Relaxed structures: MgSi2

In MgSi2, every Si atom was replaced by Ge or Sn. Each began in the structure of MgSi2, and the atoms and the lattice relaxed within its symmetry.

MgSi2 (R-3m), relaxed in r2SCAN (VASP):
{"group": "R-3m", "cell": {"a": 3.731, "c": 14.242}, "sites": [["Mg", "3a", 0, 0, 0], ["Si", "6c", 0, 0, 0.2019]]}

MgSi2 (R-3m), relaxed in LDA (ABINIT):
{"group": "R-3m", "cell": {"a": 3.689, "c": 14.129}, "sites": [["Mg", "3a", 0, 0, 0], ["Si", "6c", 0, 0, 0.2026]]}

MgSi2 (R-3m), relaxed in r2SCAN+rVV10 (VASP):
{"group": "R-3m", "cell": {"a": 3.725, "c": 14.206}, "sites": [["Mg", "3a", 0, 0, 0], ["Si", "6c", 0, 0, 0.2021]]}

MgSi2 (R-3m), relaxed in MS1 (VASP):
{"group": "R-3m", "cell": {"a": 3.721, "c": 14.448}, "sites": [["Mg", "3a", 0, 0, 0], ["Si", "6c", 0, 0, 0.2012]]}

MgSi2 (R-3m), relaxed in vdW-DF2 (SIESTA):
{"group": "R-3m", "cell": {"a": 3.846, "c": 14.612}, "sites": [["Mg", "3a", 0, 0, 0], ["Si", "6c", 0, 0, 0.2024]]}

MgGe2 (R-3m), relaxed in r2SCAN (VASP):
{"group": "R-3m", "cell": {"a": 3.916, "c": 13.986}, "sites": [["Ge", "6c", 0, 0, 0.2082], ["Mg", "3a", 0, 0, 0]]}

MgGe2 (R-3m), relaxed in MS1 (VASP):
{"group": "R-3m", "cell": {"a": 3.926, "c": 13.993}, "sites": [["Ge", "6c", 0, 0, 0.2098], ["Mg", "3a", 0, 0, 0]]}

MgGe2 (R-3m), relaxed in vdW-DF2 (SIESTA):
{"group": "R-3m", "cell": {"a": 4.226, "c": 14.053}, "sites": [["Ge", "6c", 0, 0, 0.2119], ["Mg", "3a", 0, 0, 0]]}

MgSn2 (R-3m), relaxed in PBEsol (VASP):
{"group": "R-3m", "cell": {"a": 4.501, "c": 13.865}, "sites": [["Mg", "3a", 0, 0, 0], ["Sn", "6c", 0, 0, 0.2216]]}

MgSn2 (R-3m), relaxed in LDA (ABINIT):
{"group": "R-3m", "cell": {"a": 4.461, "c": 13.705}, "sites": [["Mg", "3a", 0, 0, 0], ["Sn", "6c", 0, 0, 0.2218]]}

MgSn2 (R-3m), relaxed in r2SCAN+rVV10 (VASP):
{"group": "R-3m", "cell": {"a": 4.502, "c": 13.953}, "sites": [["Mg", "3a", 0, 0, 0], ["Sn", "6c", 0, 0, 0.2203]]}

MgSn2 (R-3m), relaxed in MS1 (VASP):
{"group": "R-3m", "cell": {"a": 4.523, "c": 13.886}, "sites": [["Mg", "3a", 0, 0, 0], ["Sn", "6c", 0, 0, 0.2219]]}

MgSn2 (R-3m), relaxed in vdW-DF2 (SIESTA):
{"group": "R-3m", "cell": {"a": 4.863, "c": 14.136}, "sites": [["Mg", "3a", 0, 0, 0], ["Sn", "6c", 0, 0, 0.2236]]}

MgGe2 (R-3m), held on the lattice of MgSi2, relaxed in r2SCAN (VASP):
{"group": "R-3m", "cell": {"a": 3.731, "c": 14.242}, "sites": [["Ge", "6c", 0, 0, 0.2076], ["Mg", "3a", 0, 0, 0]]}

MgGe2 (R-3m), held on the lattice of MgSi2, relaxed in PBEsol (VASP):
{"group": "R-3m", "cell": {"a": 3.717, "c": 14.27}, "sites": [["Ge", "6c", 0, 0, 0.2087], ["Mg", "3a", 0, 0, 0]]}

MgGe2 (R-3m), held on the lattice of MgSi2, relaxed in LDA (ABINIT):
{"group": "R-3m", "cell": {"a": 3.689, "c": 14.129}, "sites": [["Ge", "6c", 0, 0, 0.2088], ["Mg", "3a", 0, 0, 0]]}

MgGe2 (R-3m), held on the lattice of MgSi2, relaxed in MS1 (VASP):
{"group": "R-3m", "cell": {"a": 3.721, "c": 14.448}, "sites": [["Ge", "6c", 0, 0, 0.2065], ["Mg", "3a", 0, 0, 0]]}

MgGe2 (R-3m), held on the lattice of MgSi2, relaxed in vdW-DF2 (SIESTA):
{"group": "R-3m", "cell": {"a": 3.846, "c": 14.611}, "sites": [["Ge", "6c", 0, 0, 0.2105], ["Mg", "3a", 0, 0, 0]]}
